Computed properties of CdGeNSb (P3m1)

CdGeNSb was built from HgTiNSb (P3m1; itself made from InN by substitution) by replacing Hg by Cd, then replacing Ti by Ge.

Structure relaxed by PBE in the program VASP. Relaxed separately: the machine-learned potential PET-OMat-S.

Computing times, on virtual CPUs of a shared server
Method | k-points | One run
PBE (VASP) | 10×10×6 | 80 s on 1 CPU
MS2 (VASP) | 10×10×6 | 2.2 min on 2 CPUs
HSEsol (VASP) | 5×5×3 | 2.8 min on 4 CPUs
PET-OMat-S | n/a | under 1 s on 1 CPU
One run is the wall time to compute the 4-atom cell from scratch, at fixed geometry with those k-points, plus any analysis of its bands, orbitals and charges, which differs between methods.

The crystal is trigonal, P3m1 (No. 156), with a = 3.969 Å, c = 6.720 Å. Its sites are N 1b (1/3, 2/3, 0.857); Ge 1b (1/3, 2/3, 0.581); Sb 1a (0, 0, 0.382); Cd 1a (0, 0, 0.940). Cd has 3 N at 2.36 and 1 Sb at 2.97 Å; Ge has 1 N at 1.85 and 3 Sb at 2.66 Å.

At 0 K, PBE finds no imaginary vibration at the zone centre. In PBE it is unstable against its elements.

Formation energy (eV/atom): PBE gives 0.275, PET-OMat-S gives 0.252
Volume per atom (Å³): PBE gives 22.92, PET-OMat-S gives 22.91
Bulk modulus (GPa): PET-OMat-S gives 54
Highest TO phonon at Γ (cm⁻¹): PBE gives 615, PET-OMat-S gives 616

It has no band gap in PBE.